Relaxed structures: VNiGe

Films of VNiGe with (110) faces were cut to different thicknesses. Each has the bulk's composition, and bare surfaces. The in-plane lattice was held at the bulk's, and all atoms relaxed.

VNiGe (Pnma), relaxed in r2SCAN+rVV10:
{"group": "Pnma", "cell": {"a": 6.088, "b": 3.541, "c": 7.065}, "sites": [["Ge", "4c", 0.2284, 0.75, 0.6355], ["Ni", "4c", 0.1465, 0.25, 0.4411], ["V", "4c", 0.0285, 0.25, 0.842]]}

The (110) surface of VNiGe (Pnma), 4.6 Å film, relaxed in r2SCAN:
18
Lattice="7.0668 0 0 0 7.0935 0 0 0 17.459" pbc="T T F"
Ge 2.69 6 6.835
Ge 6.318 0.191 7.338
Ge 4.415 2.638 7.35
Ni 6.737 2.898 7.531
Ni 4.083 0.413 7.815
Ni 2.619 3.909 7.937
V 0.58 5.162 7.911
V 1.56 0.928 8.039
V 4.884 5.107 8.054
V 5.939 1.986 9.405
V 2.196 6.166 9.42
V 3.176 1.932 9.548
Ni 1.137 3.184 9.522
Ni 6.74 6.681 9.644
Ni 4.085 4.195 9.928
Ge 6.408 4.455 10.109
Ge 4.505 6.903 10.121
Ge 1.067 1.094 10.624

The (110) surface of VNiGe (Pnma), 4.6 Å film, relaxed in PBEsol:
18
Lattice="6.9982 0 0 0 7.0037 0 0 0 17.459" pbc="T T F"
Ge 2.644 5.917 6.811
Ge 6.267 0.224 7.319
Ge 4.396 2.594 7.318
Ni 6.715 2.872 7.544
Ni 4.037 0.39 7.829
Ni 2.57 3.823 7.9
V 0.556 5.107 7.901
V 4.85 5.035 8.042
V 1.549 0.957 8.061
V 5.868 1.969 9.417
V 2.171 6.047 9.398
V 3.163 1.897 9.558
Ni 1.149 3.181 9.559
Ni 6.681 6.613 9.63
Ni 4.003 4.132 9.915
Ge 6.322 4.409 10.141
Ge 4.451 6.78 10.14
Ge 1.076 1.086 10.648

The (110) surface of VNiGe (Pnma), 4.6 Å film, relaxed in r2SCAN+rVV10:
18
Lattice="7.0421 0 0 0 7.0727 0 0 0 17.459" pbc="T T F"
Ge 2.678 5.98 6.835
Ge 6.298 0.199 7.332
Ge 4.405 2.627 7.348
Ni 6.726 2.888 7.535
Ni 4.069 0.408 7.823
Ni 2.602 3.887 7.927
V 0.572 5.146 7.906
V 1.557 0.934 8.04
V 4.87 5.091 8.051
V 5.915 1.981 9.408
V 2.186 6.138 9.419
Ni 1.14 3.186 9.532
V 3.17 1.927 9.553
Ni 6.716 6.665 9.636
Ni 4.059 4.185 9.924
Ge 6.38 4.445 10.111
Ge 4.487 6.874 10.127
Ge 1.065 1.092 10.624

The (110) surface of VNiGe (Pnma), 7.7 Å film, relaxed in r2SCAN:
30
Lattice="7.0668 0 0 0 7.0935 0 0 0 20.5503" pbc="T T F"
Ge 3.176 6.072 6.819
Ge 6.192 0.762 7.008
V 0.745 5.991 6.953
Ni 0.19 2.784 7.243
Ni 2.257 4.087 7.712
V 1.663 0.828 7.902
V 4.729 4.769 8.263
Ni 4.27 0.354 8.359
Ge 3.65 2.53 8.605
Ge 0.109 4.423 8.784
Ni 6.603 6.677 9.059
V 6.035 2.182 9.301
V 2.208 5.896 9.434
Ni 1.66 3.152 9.989
Ge 1.025 0.892 10.28
Ge 4.609 6.201 10.27
Ni 3.974 3.942 10.561
V 3.426 1.198 11.116
V 6.666 4.911 11.25
Ni 6.098 0.417 11.492
Ge 5.525 2.671 11.766
Ge 1.984 4.564 11.946
Ni 1.364 6.74 12.191
V 0.905 2.325 12.287
V 3.971 6.266 12.648
Ni 3.377 3.007 12.838
Ni 5.444 4.31 13.307
Ge 6.508 6.331 13.542
V 4.889 1.103 13.597
Ge 2.458 1.022 13.732

The (110) surface of VNiGe (Pnma), 7.7 Å film, relaxed in PBEsol:
30
Lattice="6.9982 0 0 0 7.0037 0 0 0 20.5503" pbc="T T F"
Ge 3.076 6.029 6.82
Ge 6.044 0.742 6.997
V 0.659 5.889 6.956
Ni 0.032 2.821 7.189
Ni 2.165 4.012 7.652
V 1.567 0.884 7.866
V 4.666 4.745 8.216
Ni 4.163 0.343 8.399
Ge 3.588 2.522 8.585
Ge 0.082 4.37 8.814
Ni 6.512 6.616 9.062
V 5.954 2.144 9.298
V 2.164 5.789 9.445
Ni 1.641 3.132 9.989
Ge 1.033 0.899 10.261
Ge 4.546 6.105 10.289
Ni 3.938 3.871 10.562
V 3.416 1.215 11.105
V 6.624 4.86 11.252
Ni 6.065 0.388 11.488
Ge 5.497 2.633 11.736
Ge 1.992 4.482 11.966
Ni 1.416 6.661 12.151
V 0.914 2.258 12.334
V 4.012 6.12 12.684
Ni 3.415 2.991 12.898
Ni 5.547 4.183 13.362
V 4.92 1.115 13.594
Ge 6.534 6.262 13.553
Ge 2.503 0.975 13.73

The (110) surface of VNiGe (Pnma), 7.7 Å film, relaxed in r2SCAN+rVV10:
30
Lattice="7.0421 0 0 0 7.0727 0 0 0 20.5503" pbc="T T F"
Ge 3.155 6.059 6.823
Ge 6.156 0.76 7.012
V 0.727 5.964 6.956
Ni 0.158 2.794 7.237
Ni 2.237 4.069 7.707
V 1.646 0.839 7.9
V 4.711 4.76 8.256
Ni 4.245 0.35 8.371
Ge 3.633 2.525 8.605
Ge 0.106 4.411 8.795
Ni 6.575 6.66 9.062
V 6.012 2.173 9.303
V 2.197 5.874 9.44
Ni 1.654 3.145 9.99
Ge 1.024 0.893 10.276
Ge 4.591 6.179 10.274
Ni 3.96 3.928 10.56
V 3.417 1.199 11.111
V 6.645 4.899 11.247
Ni 6.082 0.412 11.489
Ge 5.508 2.662 11.756
Ge 1.982 4.548 11.945
Ni 1.37 6.722 12.179
V 0.903 2.313 12.294
V 3.969 6.233 12.651
Ni 3.377 3.004 12.844
Ni 5.456 4.279 13.314
Ge 6.5 6.313 13.538
V 4.888 1.108 13.595
Ge 2.46 1.014 13.728

The (110) surface of VNiGe (Pnma), 9.3 Å film, relaxed in r2SCAN:
36
Lattice="7.0668 0 0 0 7.0935 0 0 0 22.096" pbc="T T F"
Ge 3.169 6.213 6.821
V 0.756 6.062 6.994
Ge 6.203 0.788 7.058
Ni 0.255 2.796 7.294
Ni 2.286 4.204 7.712
V 1.675 0.901 8.029
V 4.746 4.917 8.225
Ni 4.29 0.39 8.434
Ge 3.706 2.605 8.467
Ge 0.097 4.484 8.779
Ni 6.621 6.744 9.146
V 6.057 2.214 9.307
V 2.206 5.993 9.467
Ni 1.628 3.073 9.859
Ge 4.632 6.24 10.374
Ge 0.986 0.928 10.462
Ni 4.006 3.961 10.46
V 3.432 1.328 10.859
V 6.675 4.875 11.237
Ni 6.101 0.414 11.636
Ge 2.054 4.475 11.634
Ge 5.475 2.693 11.722
Ni 1.412 6.62 12.237
V 0.834 2.446 12.629
V 4.049 5.761 12.789
Ni 3.485 3.197 12.95
Ge 2.943 0.937 13.317
Ge 6.401 6.152 13.628
Ni 5.817 3.936 13.662
V 5.361 1.37 13.871
V 1.365 4.448 14.066
Ni 0.754 0.657 14.384
Ni 2.785 6.343 14.802
Ge 3.903 4.335 15.038
V 2.284 2.515 15.102
Ge 6.938 2.667 15.275

The (110) surface of VNiGe (Pnma), 9.3 Å film, relaxed in PBEsol:
36
Lattice="6.9982 0 0 0 7.0037 0 0 0 22.096" pbc="T T F"
Ge 3.048 6.157 6.799
Ge 6.082 0.763 7.042
V 0.652 5.903 7.008
Ni 0.067 2.852 7.238
Ni 2.18 4.112 7.644
V 1.579 0.943 8.008
V 4.689 4.885 8.144
Ni 4.182 0.373 8.433
Ge 3.651 2.595 8.43
Ge 0.051 4.408 8.851
Ni 6.512 6.665 9.148
V 5.954 2.16 9.316
V 2.135 5.896 9.427
Ni 1.621 3.05 9.871
Ge 0.964 0.921 10.447
Ge 4.542 6.137 10.357
Ni 3.982 3.88 10.462
V 3.406 1.332 10.825
V 6.602 4.834 11.271
Ni 6.027 0.379 11.634
Ge 2.047 4.423 11.649
Ge 5.466 2.635 11.738
Ni 1.389 6.552 12.225
V 0.876 2.395 12.669
V 4.054 5.662 12.78
Ni 3.496 3.163 12.948
Ge 2.96 0.907 13.245
Ni 5.827 3.875 13.663
Ge 6.357 6.097 13.665
V 5.319 1.383 13.952
V 1.431 4.445 14.088
Ni 0.83 0.61 14.452
Ni 2.943 6.354 14.858
V 2.358 2.402 15.088
Ge 3.927 4.265 15.054
Ge 6.961 2.655 15.296

The (110) surface of VNiGe (Pnma), 9.3 Å film, relaxed in r2SCAN+rVV10:
36
Lattice="7.0421 0 0 0 7.0727 0 0 0 22.096" pbc="T T F"
Ge 3.148 6.2 6.824
V 0.739 6.029 6.999
Ge 6.173 0.784 7.062
Ni 0.226 2.804 7.292
Ni 2.269 4.187 7.71
V 1.659 0.908 8.031
V 4.73 4.906 8.216
Ni 4.267 0.385 8.441
Ge 3.693 2.598 8.466
Ge 0.092 4.469 8.797
Ni 6.593 6.725 9.151
V 6.033 2.203 9.314
V 2.192 5.973 9.468
Ni 1.625 3.065 9.863
Ge 4.612 6.218 10.374
Ge 0.981 0.926 10.462
Ni 3.993 3.945 10.46
V 3.421 1.327 10.854
V 6.65 4.863 11.242
Ni 6.078 0.409 11.636
Ge 2.048 4.463 11.634
Ge 5.46 2.681 11.722
Ni 1.404 6.601 12.233
V 0.837 2.437 12.628
V 4.038 5.739 12.782
Ni 3.479 3.189 12.945
Ge 2.937 0.933 13.299
Ge 6.378 6.135 13.63
Ni 5.804 3.921 13.655
V 5.341 1.37 13.879
V 1.37 4.445 14.065
Ni 0.76 0.651 14.386
Ni 2.803 6.34 14.804
Ge 3.898 4.321 15.034
V 2.29 2.493 15.096
Ge 6.924 2.664 15.272
